Relaxed structures: WMo2Ge3Si3

One point defect at a time was put into WMo2Ge3Si3: Ge vacancy (next to 3 Mo, 5 Si and 2 W); Mo vacancy (next to 6 Ge and 4 Si). The perfect cell has 27 atoms. Its lattice was held, and the atoms relaxed.

WMo2Ge3Si3 (Cm), relaxed in r2SCAN:
{"group": "Cm", "cell": {"a": 8.629, "b": 3.264, "c": 9.799, "beta": 112.14}, "sites": [["Ge", "2a", 0.1646, 0.5, 0.5527], ["Ge", "2a", 0.3343, 0, 0.1108], ["Ge", "2a", 0.3366, 0, 0.7824], ["Mo", "2a", 0.0001, 0, 0.6664], ["Mo", "2a", 0.0032, 0, 0.0018], ["Si", "2a", 0.1598, 0.5, 0.8866], ["Si", "2a", 0.1637, 0.5, 0.2241], ["Si", "2a", 0.3375, 0, 0.4424], ["W", "2a", 0.0001, 0, 0.3329]]}

WMo2Ge3Si3 (Cm), relaxed in r2SCAN+D3(BJ)-ATM:
{"group": "Cm", "cell": {"a": 8.603, "b": 3.253, "c": 9.766, "beta": 112.13}, "sites": [["Ge", "2a", 0.1648, 0.5, 0.5528], ["Ge", "2a", 0.3342, 0, 0.1107], ["Ge", "2a", 0.3365, 0, 0.7823], ["Mo", "2a", 0.0001, 0, 0.6665], ["Mo", "2a", 0.0031, 0, 0.0018], ["Si", "2a", 0.1601, 0.5, 0.8866], ["Si", "2a", 0.1639, 0.5, 0.2241], ["Si", "2a", 0.3373, 0, 0.4424], ["W", "2a", 0.0001, 0, 0.3329]]}

A neutral Ge vacancy (next to 3 Mo, 5 Si and 2 W) in WMo2Ge3Si3 (Cm), 27-atom cell, relaxed in r2SCAN:
26
Lattice="4.3143 4.8958 -0.0086 -4.3143 4.8958 0.0086 -3.6746 0 9.084" pbc="T T T"
Mo -0.049 3.232 0.005
Mo -0.049 6.56 0.005
Si 2.512 3.327 0.926
Si 2.512 6.465 0.926
Si -1.823 4.896 1.016
Ge 0.637 4.896 1.899
Ge 0.616 1.647 1.974
Ge 0.616 8.144 1.974
Mo -1.23 3.262 3.035
Mo 3.079 4.896 3.043
Mo -1.23 6.53 3.035
Ge -3.076 1.629 4.064
Ge -3.068 4.896 4.062
Ge -3.076 8.162 4.064
Si -4.941 3.27 5.109
Si -0.67 4.896 5.124
Si -4.941 6.521 5.109
W -2.464 3.232 6.027
W -2.464 6.559 6.027
W -6.75 4.896 6.07
Si -0.005 3.332 7.086
Si -4.131 4.896 7.119
Si -0.005 6.46 7.086
Ge -1.835 1.692 8.065
Ge -1.835 8.1 8.065
Mo -7.952 4.896 9.09

A neutral Ge vacancy (next to 3 Mo, 5 Si and 2 W) in WMo2Ge3Si3 (Cm), 27-atom cell, relaxed in PBEsol:
26
Lattice="4.3121 4.8726 -0.001 -4.3121 4.8726 0.001 -3.6567 0 9.0376" pbc="T T T"
Mo -0.045 3.219 0.004
Mo -4.272 4.873 0.001
Mo -0.045 6.526 0.004
Si 2.507 3.323 0.911
Si 2.507 6.422 0.911
Si -1.816 4.873 1.008
Ge 0.637 4.873 1.903
Ge 0.621 1.642 1.969
Ge 0.621 8.104 1.969
Mo -1.227 0 3.032
Mo -1.223 3.246 3.019
Mo -1.223 6.499 3.019
Ge -3.067 1.621 4.038
Ge -3.062 4.873 4.035
Ge -3.067 8.124 4.038
Si -4.925 3.254 5.078
Si -0.657 4.873 5.088
Si -4.925 6.491 5.078
W -2.452 3.218 6
W -6.736 4.873 6.03
W -2.452 6.527 6
Si -0.007 3.33 7.068
Si -4.116 4.873 7.088
Si -0.007 6.415 7.068
Ge -1.817 1.674 8.027
Ge -1.817 8.071 8.027

A neutral Ge vacancy (next to 3 Mo, 5 Si and 2 W) in WMo2Ge3Si3 (Cm), 27-atom cell, relaxed in r2SCAN+D3(BJ)-ATM:
26
Lattice="4.3015 4.8794 -0.0079 -4.3015 4.8794 0.0079 -3.6624 0 9.0536" pbc="T T T"
Mo -0.047 3.223 0.004
Mo -0.047 6.536 0.004
Si 2.503 3.318 0.921
Si 2.503 6.441 0.921
Si -1.817 4.879 1.012
Ge 0.636 4.879 1.895
Ge 0.616 1.642 1.968
Ge 0.616 8.117 1.968
Mo -1.231 0 3.041
Mo -1.226 3.251 3.025
Mo -1.226 6.508 3.025
Ge -3.059 4.879 4.048
Ge -3.067 1.624 4.05
Ge -3.067 8.135 4.05
Si -4.924 3.259 5.091
Si -0.666 4.879 5.106
Si -4.924 6.5 5.091
W -2.455 3.223 6.009
W -6.729 4.879 6.049
W -2.455 6.536 6.009
Si -0.007 3.322 7.064
Si -4.122 4.879 7.095
Si -0.007 6.436 7.064
Ge -1.827 1.685 8.039
Ge -1.827 8.074 8.039
Mo -7.928 4.879 9.059

A neutral Mo vacancy (next to 6 Ge and 4 Si) in WMo2Ge3Si3 (Cm), 27-atom cell, relaxed in r2SCAN:
26
Lattice="4.3143 4.8958 -0.0086 -4.3143 4.8958 0.0086 -3.6746 0 9.084" pbc="T T T"
Si -1.806 1.639 1.046
Si -1.786 4.896 1.024
Si -1.806 8.152 1.046
Ge 0.545 1.593 2
Ge 0.664 4.896 1.961
Ge 0.545 8.198 2
Mo -1.222 3.296 3.033
Mo -1.222 6.495 3.033
Ge -2.988 1.593 4.043
Ge -2.988 8.199 4.043
Ge -3.131 4.896 4.071
Si -0.636 1.658 5.062
Si -0.659 4.896 5.066
Si -0.636 8.133 5.062
W -2.465 3.271 6.052
W -6.759 4.896 6.087
W -2.465 6.521 6.052
Si -4.267 1.652 7.037
Si -4.267 8.139 7.037
Si -4.265 4.896 7.058
Ge -1.836 1.652 8.088
Ge -1.84 4.896 8.066
Ge -1.836 8.14 8.088
Mo 0.614 4.896 9.03
Mo -3.69 3.267 9.072
Mo -3.69 6.525 9.072

A neutral Mo vacancy (next to 6 Ge and 4 Si) in WMo2Ge3Si3 (Cm), 27-atom cell, relaxed in PBEsol:
26
Lattice="4.3121 4.8726 -0.001 -4.3121 4.8726 0.001 -3.6567 0 9.0376" pbc="T T T"
Si -1.807 1.628 1.044
Si -1.789 4.873 1.016
Si -1.807 8.117 1.044
Ge 0.547 1.582 1.999
Ge 0.662 4.873 1.954
Ge 0.547 8.164 1.999
Mo -1.216 3.283 3.017
Mo -1.216 6.463 3.017
Ge -2.979 1.58 4.01
Ge -3.118 4.873 4.044
Ge -2.979 8.165 4.01
Si -0.622 1.646 5.029
Si -0.644 4.873 5.041
Si -0.622 8.099 5.029
W -2.452 3.253 6.02
W -2.452 6.492 6.02
W -6.745 4.873 6.051
Si -4.255 1.645 7
Si -4.252 4.873 7.022
Si -4.255 8.1 7
Ge -1.824 4.873 8.031
Ge -1.819 1.644 8.053
Ge -1.819 8.101 8.053
Mo -3.672 3.25 9.028
Mo 0.63 4.873 8.991
Mo -3.672 6.496 9.028

A neutral Mo vacancy (next to 6 Ge and 4 Si) in WMo2Ge3Si3 (Cm), 27-atom cell, relaxed in r2SCAN+D3(BJ)-ATM:
26
Lattice="4.3015 4.8794 -0.0079 -4.3015 4.8794 0.0079 -3.6624 0 9.0536" pbc="T T T"
Si -1.802 1.631 1.046
Si -1.783 4.879 1.019
Si -1.802 8.128 1.046
Ge 0.543 1.586 1.996
Ge 0.664 4.879 1.955
Ge 0.543 8.173 1.996
Mo -1.218 3.285 3.022
Mo -1.218 6.474 3.022
Ge -2.978 1.585 4.026
Ge -2.978 8.173 4.026
Ge -3.123 4.879 4.056
Si -0.632 1.65 5.042
Si -0.654 4.879 5.05
Si -0.632 8.109 5.042
W -2.457 3.259 6.031
W -2.457 6.499 6.031
W -6.738 4.879 6.066
Si -4.255 1.647 7.013
Si -4.253 4.879 7.034
Si -4.255 8.112 7.013
Ge -1.832 4.879 8.04
Ge -1.828 1.646 8.062
Ge -1.828 8.112 8.062
Mo -3.677 3.255 9.043
Mo 0.614 4.879 9.001
Mo -3.677 6.503 9.043
